Relaxed structures: ScCuO2

Biaxial strain was applied to ScCuO2 in the (0001) plane. Positive strain is tensile. The atoms and the rest of the lattice relaxed, so that the only stress is the imposed one.

ScCuO2 (P63/mmc), -1.6% biaxial strain in the (0001) plane, relaxed in PBE (VASP):
{"group": "P6_3/mmc", "cell": {"a": 3.197, "c": 11.562}, "sites": [["Cu", "2c", "1/3", "2/3", 0.25], ["O", "4f", "1/3", "2/3", 0.0902], ["Sc", "2a", 0, 0, 0]]}

ScCuO2 (P63/mmc), -0.8% biaxial strain in the (0001) plane, relaxed in PBE (VASP):
{"group": "P6_3/mmc", "cell": {"a": 3.223, "c": 11.513}, "sites": [["Cu", "2c", "1/3", "2/3", 0.25], ["O", "4f", "1/3", "2/3", 0.0897], ["Sc", "2a", 0, 0, 0]]}

ScCuO2 (P63/mmc), +0.8% biaxial strain in the (0001) plane, relaxed in PBE (VASP):
{"group": "P6_3/mmc", "cell": {"a": 3.275, "c": 11.414}, "sites": [["Cu", "2c", "1/3", "2/3", 0.25], ["O", "4f", "1/3", "2/3", 0.0885], ["Sc", "2a", 0, 0, 0]]}

ScCuO2 (P63/mmc), +1.6% biaxial strain in the (0001) plane, relaxed in PBE (VASP):
{"group": "P6_3/mmc", "cell": {"a": 3.301, "c": 11.365}, "sites": [["Cu", "2c", "1/3", "2/3", 0.25], ["O", "4f", "1/3", "2/3", 0.0879], ["Sc", "2a", 0, 0, 0]]}

ScCuO2 (P63/mmc), +1.6% biaxial strain in the (0001) plane, other dimensions held, relaxed in PBE (VASP):
{"group": "P6_3/mmc", "cell": {"a": 3.301, "c": 11.464}, "sites": [["Cu", "2c", "1/3", "2/3", 0.25], ["O", "4f", "1/3", "2/3", 0.0883], ["Sc", "2a", 0, 0, 0]]}
